CoIr2PdSi2Ge2 (P1)

CoIr2PdSi2Ge2 was derived from CoPt2PdGe4 (Pm; itself made from PdGe by substitution) by replacing Pt by Ir, then making a 2 + 2 superlattice of Ge and Si (010) planes (on the ordered crystal's own axes).

How was it computed?
We optimised the atoms and lattice with plane-wave r2SCAN in VASP. For comparison we relaxed it with PBEsol (VASP) and the machine-learned potential SevenNet-l3i5.

Computing times, on virtual CPUs of a shared Intel Xeon server
Method | k-points | One run
r2SCAN (VASP) | 6×5×5 | not given
r2SCAN (GPAW) | 6×5×5 | 16 min on 8 CPUs
PBEsol (VASP) | 6×5×5 | not given
SevenNet-l3i5 | n/a | under 1 s on 1 CPU
One run is the wall time to compute the 16-atom cell from scratch, at fixed geometry with those k-points, plus any analysis of its bands, orbitals and charges, which differs between methods.

The properties listed below are for a state with no moment on Co. The density of states is a broadened average over interpolated bands, and can be 20% or more from the value at the Fermi level itself.

Where are the atoms?
The crystal is triclinic (P1). Its primitive cell in extended XYZ format, in Å:
16
Lattice="0.0344 -5.4604 0.0081 -6.1883 0.0041 0.003 0.0034 0.0103 -6.8019" pbc="T T T"
Co -4.371 -2.711 -6.643
Co -4.356 -2.707 -3.514
Si -3.53 -1.084 -5.092
Si -2.724 -4.4 -3.399
Si -5.715 -3.658 -5.076
Si -0.287 -1.788 -3.414
Ge -3.678 -1.114 -1.688
Ge -2.62 -4.308 -0.006
Ge -5.561 -3.688 -1.687
Ge -0.457 -1.787 0.003
Pd -1.228 -0.001 -5.013
Pd -1.169 -5.446 -1.812
Ir -4.867 -5.441 -6.645
Ir -4.865 -5.429 -3.522
Ir -1.874 -2.743 -4.931
Ir -1.866 -2.726 -1.879

What does the calculation predict?
Method | Formation energy (eV/atom) | Volume per atom (Å³) | Bulk modulus (GPa) | Density of states within 0.4 eV of E_F (states/eV per atom)
r2SCAN | −0.504 | 14.36 | n/a | 0.27
PBEsol | −0.568 | 14.19 | n/a | 0.31
SevenNet-l3i5 | −0.504 | 14.77 | 167 | n/a

It has no band gap in r2SCAN, and the states at the Fermi level are mainly Ir d and Co d.

What is known of its stability?
At 0 K, SevenNet-l3i5 finds no imaginary vibration at the zone centre.